Relaxed structures: Sc2TiZnN

In Sc2TiZnN, a fraction x of the Zn atoms was replaced by Mg. Every composition used one cell of 10 atoms with 2 of these sites, and the atoms and the lattice relaxed.

Sc2TiZnN (P4/mmm), relaxed in TM (VASP):
{"group": "P4/mmm", "cell": {"a": 4.354, "c": 4.133}, "sites": [["N", "1b", 0, 0, 0.5], ["Sc", "2e", 0, 0.5, 0.5], ["Ti", "1a", 0, 0, 0], ["Zn", "1c", 0.5, 0.5, 0]]}

Sc2TiZnN (P4/mmm), relaxed in r2SCAN+D3(BJ) (our DFT code):
{"group": "P4/mmm", "cell": {"a": 4.33, "c": 4.118}, "sites": [["N", "1b", 0, 0, 0.5], ["Sc", "2e", 0, 0.5, 0.5], ["Ti", "1a", 0, 0, 0], ["Zn", "1c", 0.5, 0.5, 0]]}

Sc2TiZnN (P4/mmm), relaxed in HSE06 (our DFT code):
{"group": "P4/mmm", "cell": {"a": 4.357, "c": 4.13}, "sites": [["N", "1b", 0, 0, 0.5], ["Sc", "2e", 0, 0.5, 0.5], ["Ti", "1a", 0, 0, 0], ["Zn", "1c", 0.5, 0.5, 0]]}

Sc2TiZnN (P4/mmm), relaxed in HISS (our DFT code):
{"group": "P4/mmm", "cell": {"a": 4.346, "c": 4.119}, "sites": [["N", "1b", 0, 0, 0.5], ["Sc", "2e", 0, 0.5, 0.5], ["Ti", "1a", 0, 0, 0], ["Zn", "1c", 0.5, 0.5, 0]]}

Sc2TiZnN (P4/mmm), relaxed in LDA (SIESTA):
{"group": "P4/mmm", "cell": {"a": 4.274, "c": 4.07}, "sites": [["N", "1b", 0, 0, 0.5], ["Sc", "2e", 0, 0.5, 0.5], ["Ti", "1a", 0, 0, 0], ["Zn", "1c", 0.5, 0.5, 0]]}

Sc4Ti2MgZnN2 (I4/mmm), relaxed in PBEsol (our DFT code):
{"group": "I4/mmm", "cell": {"a": 6.207, "c": 8.288}, "sites": [["Mg", "2a", 0, 0, 0], ["N", "4d", 0, 0.5, 0.25], ["Sc", "8f", 0.25, 0.25, 0.25], ["Ti", "4c", 0, 0.5, 0], ["Zn", "2b", 0, 0, 0.5]]}

Sc4Ti2MgZnN2 (I4/mmm), relaxed in TM (VASP):
{"group": "I4/mmm", "cell": {"a": 6.251, "c": 8.343}, "sites": [["Mg", "2a", 0, 0, 0], ["N", "4d", 0, 0.5, 0.25], ["Sc", "8f", 0.25, 0.25, 0.25], ["Ti", "4c", 0, 0.5, 0], ["Zn", "2b", 0, 0, 0.5]]}

Sc4Ti2MgZnN2 (I4/mmm), relaxed in r2SCAN+D3(BJ) (our DFT code):
{"group": "I4/mmm", "cell": {"a": 6.213, "c": 8.323}, "sites": [["Mg", "2a", 0, 0, 0], ["N", "4d", 0, 0.5, 0.25], ["Sc", "8f", 0.25, 0.25, 0.25], ["Ti", "4c", 0, 0.5, 0], ["Zn", "2b", 0, 0, 0.5]]}

Sc4Ti2MgZnN2 (I4/mmm), relaxed in HSE06 (our DFT code):
{"group": "I4/mmm", "cell": {"a": 6.245, "c": 8.336}, "sites": [["Mg", "2a", 0, 0, 0], ["N", "4d", 0, 0.5, 0.25], ["Sc", "8f", 0.25, 0.25, 0.25], ["Ti", "4c", 0, 0.5, 0], ["Zn", "2b", 0, 0, 0.5]]}

Sc4Ti2MgZnN2 (I4/mmm), relaxed in HISS (our DFT code):
{"group": "I4/mmm", "cell": {"a": 6.232, "c": 8.316}, "sites": [["Mg", "2a", 0, 0, 0], ["N", "4d", 0, 0.5, 0.25], ["Sc", "8f", 0.25, 0.25, 0.25], ["Ti", "4c", 0, 0.5, 0], ["Zn", "2b", 0, 0, 0.5]]}

Sc4Ti2MgZnN2 (I4/mmm), relaxed in LDA (SIESTA):
{"group": "I4/mmm", "cell": {"a": 6.143, "c": 8.221}, "sites": [["Mg", "2a", 0, 0, 0], ["N", "4d", 0, 0.5, 0.25], ["Sc", "8f", 0.25, 0.25, 0.25], ["Ti", "4c", 0, 0.5, 0], ["Zn", "2b", 0, 0, 0.5]]}

Sc2TiMgN (P4/mmm), relaxed in r2SCAN (our DFT code):
{"group": "P4/mmm", "cell": {"a": 4.489, "c": 4.214}, "sites": [["Mg", "1c", 0.5, 0.5, 0], ["N", "1b", 0, 0, 0.5], ["Sc", "2e", 0, 0.5, 0.5], ["Ti", "1a", 0, 0, 0]]}

Sc2TiMgN (P4/mmm), relaxed in PBEsol (our DFT code):
{"group": "P4/mmm", "cell": {"a": 4.458, "c": 4.173}, "sites": [["Mg", "1c", 0.5, 0.5, 0], ["N", "1b", 0, 0, 0.5], ["Sc", "2e", 0, 0.5, 0.5], ["Ti", "1a", 0, 0, 0]]}

Sc2TiMgN (P4/mmm), relaxed in r2SCAN+D3(BJ) (our DFT code):
{"group": "P4/mmm", "cell": {"a": 4.461, "c": 4.196}, "sites": [["Mg", "1c", 0.5, 0.5, 0], ["N", "1b", 0, 0, 0.5], ["Sc", "2e", 0, 0.5, 0.5], ["Ti", "1a", 0, 0, 0]]}

Sc2TiMgN (P4/mmm), relaxed in HSE06 (our DFT code):
{"group": "P4/mmm", "cell": {"a": 4.477, "c": 4.2}, "sites": [["Mg", "1c", 0.5, 0.5, 0], ["N", "1b", 0, 0, 0.5], ["Sc", "2e", 0, 0.5, 0.5], ["Ti", "1a", 0, 0, 0]]}

Sc2TiMgN (P4/mmm), relaxed in LDA (SIESTA):
{"group": "P4/mmm", "cell": {"a": 4.418, "c": 4.141}, "sites": [["Mg", "1c", 0.5, 0.5, 0], ["N", "1b", 0, 0, 0.5], ["Sc", "2e", 0, 0.5, 0.5], ["Ti", "1a", 0, 0, 0]]}
